Relaxed structures: Au4NI

Films of Au4NI with (100) faces were cut to different thicknesses. Each has the bulk's composition, and bare surfaces. Indices refer to the conventional cell of the ordered crystal (I-4m2). The in-plane lattice was held at the bulk's, and all atoms relaxed.

The (100) surface of Au4NI (I-4m2), 3.6 Å film, relaxed in r2SCAN (VASP):
6
Lattice="7.3077 0 0 0 4.4864 0 0 0 16.183" pbc="T T F"
Au 0 4.388 6.577
N 0 1.274 8.092
Au 1.619 2.476 8.092
Au 5.689 2.476 8.092
I 3.654 4.065 8.092
Au 0 4.388 9.606

The (100) surface of Au4NI (I-4m2), 3.6 Å film, relaxed in PBEsol (VASP):
6
Lattice="7.1846 0 0 0 4.4445 0 0 0 16.183" pbc="T T F"
Au 0 4.307 6.601
N 0 1.256 8.092
Au 1.594 2.466 8.092
Au 5.591 2.466 8.092
I 3.592 4.088 8.092
Au 0 4.307 9.582

The (100) surface of Au4NI (I-4m2), 7.2 Å film, relaxed in r2SCAN (VASP):
12
Lattice="7.3077 0 0 0 4.4864 0 0 0 19.7735" pbc="T T F"
I 3.654 1.364 6.262
Au 1.703 2.071 7.896
Au 5.605 2.071 7.896
Au 3.654 4.423 8.672
N 0 2.381 8.993
Au 0 0.028 9.107
Au 3.654 2.271 10.666
N 3.654 0.138 10.781
Au 0 2.18 11.101
Au 1.951 4.314 11.878
Au 5.357 4.314 11.878
I 0 3.608 13.511

The (100) surface of Au4NI (I-4m2), 7.2 Å film, relaxed in PBEsol (VASP):
12
Lattice="7.1846 0 0 0 4.4445 0 0 0 19.7735" pbc="T T F"
I 3.592 1.433 6.278
Au 1.699 2.056 8.003
Au 5.486 2.056 8.003
Au 3.592 4.309 8.57
N 0 2.348 9.092
Au 0 0.021 9.188
Au 3.592 2.244 10.585
N 3.592 0.126 10.682
Au 0 2.087 11.203
Au 1.893 4.278 11.771
Au 5.291 4.278 11.771
I 0 3.655 13.496

The (100) surface of Au4NI (I-4m2), 10.8 Å film, relaxed in r2SCAN (VASP):
18
Lattice="7.3077 0 0 0 4.4864 0 0 0 23.3639" pbc="T T F"
Au 0 0.166 6.646
I 3.654 4.347 7.796
Au 1.617 2.672 8.067
Au 5.69 2.672 8.067
N 0 1.412 8.232
Au 0 4.351 9.769
Au 3.654 1.617 10.009
I 0 2.122 11.682
N 3.654 2.899 11.682
Au 2.109 4.367 11.682
Au 5.199 4.367 11.682
Au 3.654 1.617 13.354
Au 0 4.351 13.594
N 0 1.412 15.132
Au 1.617 2.672 15.297
Au 5.69 2.672 15.297
I 3.654 4.347 15.568
Au 0 0.166 16.718

The (100) surface of Au4NI (I-4m2), 10.8 Å film, relaxed in PBEsol (VASP):
18
Lattice="7.1846 0 0 0 4.4445 0 0 0 23.3639" pbc="T T F"
Au 0 0.08 6.746
I 3.592 4.35 7.84
Au 1.606 2.636 8.115
Au 5.579 2.636 8.115
N 0 1.384 8.282
Au 0 4.283 9.797
Au 3.592 1.642 10.012
I 0 2.084 11.682
N 3.592 2.914 11.682
Au 2.073 4.379 11.682
Au 5.111 4.379 11.682
Au 3.592 1.642 13.352
Au 0 4.283 13.566
N 0 1.384 15.082
Au 1.606 2.636 15.249
Au 5.579 2.636 15.249
I 3.592 4.35 15.524
Au 0 0.08 16.618

The (100) surface of Au4NI (I-4m2), 14.4 Å film, relaxed in r2SCAN (VASP):
24
Lattice="7.3077 0 0 0 4.4864 0 0 0 26.9543" pbc="T T F"
Au 0 0.133 6.611
I 3.654 4.336 7.688
Au 1.622 2.648 7.987
Au 5.686 2.648 7.987
N 0 1.395 8.192
Au 0 4.303 9.699
Au 3.654 1.81 9.929
Au 2.078 0.112 11.626
Au 5.23 0.112 11.626
N 3.654 3.19 11.568
I 0 2.116 11.701
Au 3.654 1.872 13.225
Au 0 4.115 13.73
Au 1.576 2.356 15.328
Au 5.732 2.356 15.328
I 3.654 4.359 15.253
N 0 0.947 15.386
Au 0 4.053 17.026
Au 3.654 2.06 17.256
N 3.654 3.638 18.763
Au 2.032 0.404 18.968
Au 5.276 0.404 18.968
I 0 2.093 19.266
Au 3.654 2.376 20.344

The (100) surface of Au4NI (I-4m2), 14.4 Å film, relaxed in PBEsol (VASP):
24
Lattice="7.1846 0 0 0 4.4445 0 0 0 26.9543" pbc="T T F"
Au 0 0.081 6.754
I 3.592 4.369 7.819
Au 1.609 2.637 8.092
Au 5.576 2.637 8.092
N 0 1.39 8.291
Au 0 4.259 9.778
Au 3.592 1.761 9.98
N 3.592 3.141 11.59
Au 2.036 0.107 11.679
Au 5.148 0.107 11.679
I 0 2.102 11.722
Au 3.592 1.854 13.245
Au 0 4.077 13.709
I 3.592 4.325 15.232
Au 1.556 2.329 15.275
Au 5.628 2.329 15.275
N 0 0.919 15.364
Au 0 3.983 16.974
Au 3.592 2.037 17.177
N 3.592 3.612 18.664
Au 1.983 0.415 18.863
Au 5.201 0.415 18.863
I 0 2.146 19.135
Au 3.592 2.303 20.2
